Crystal record: K2MnCl4Br2 (I4/mmm)

The starting structure is a calculated one from the Alexandria database (agm004565477).

PBEsol: plane-wave DFT (VASP), gave the structure
G0W0@r2SCAN: many-body GW (VASP), at the PBEsol geometry
PBEsol+SOC: plane-wave DFT (VASP), at the PBEsol geometry

Computing times, on virtual CPUs of a shared AMD EPYC server
Method | k-points | One run
PBEsol (VASP) | 5×5×5 | not given
PBEsol+SOC (VASP) | 5×5×5 | not given
r2SCAN (VASP) | 5×5×5 | not given
HSE06 (Quantum ESPRESSO) | 3×3×3 | 23 min on 16 CPUs
DD-r2SCANH (VASP) | 3×3×3 | not given
G0W0@r2SCAN (VASP) | 3×3×3 | not given
evGW0@r2SCAN (VASP) | 2×2×2 | not given
PBEsol+DMFT (w2dynamics) | 6×6×6 | not given
One run is the wall time to compute the 9-atom cell from scratch, at fixed geometry with those k-points, plus any analysis of its bands, orbitals and charges, which differs between methods. One run of DD-r2SCANH (VASP) leaves out the run for its permittivity. DMFT's k-points and times are for primitive cells, which can have fewer atoms, and one run covers its bands and all the iterations of its loop.

The G0W0@r2SCAN k-mesh misses a band edge, which was reached by a step of 0.29 eV along the PBEsol bands. The formation energy's elemental references include the Br2 molecule and antiferromagnetic fcc Mn. The spins were started parallel, and another order may lie lower.

{"space_group": "I4/mmm (No. 139)", "abc_angstrom": [6.914, 6.914, 9.811], "angles": [90, 90, 90], "sites": [["Cl", "8h", 0.2302, 0.2302, 0], ["K", "4d", 0, 0.5, 0.25], ["Mn", "2a", 0, 0, 0], ["Br", "4e", 0, 0, 0.2481]]}

Method | Band gap (eV) | Formation energy (eV/atom) | Spin moment per atom (μB) | Volume per atom (Å³)
PBEsol | 0.68 | −1.398 | 0.33 | 26.06
G0W0@r2SCAN | 2.72 | n/a | n/a | n/a
PBEsol+SOC | 0.59 | n/a | 0.33 | n/a

In PBEsol the valence edge is mainly Br p and Cl p; the conduction edge is mainly Mn d and Br p. The self-consistent evGW0@r2SCAN in the program VASP gives a band gap of 3.13 eV. The machine-learned potential MACE-MPA-0 disagrees on the volume per atom, giving 29.15 Å³. Dynamical mean-field theory (PBEsol+DMFT in w2dynamics; U = 6.8 eV and J = 0.76 eV on Mn d; a static U of 3 eV on Br p and 4 eV on Cl p) describes the paramagnet at 600 K. Such results depend on U and J, and a gap is typically 0.6 eV off. The paramagnet is an insulator, whose states are 2% Mn d just below the gap and 43% just above. It has a gap of about 1.4 eV and unscreened d moments of up to 3.3 μB.

At 0 K, PBEsol finds a vibration that is very soft or unstable.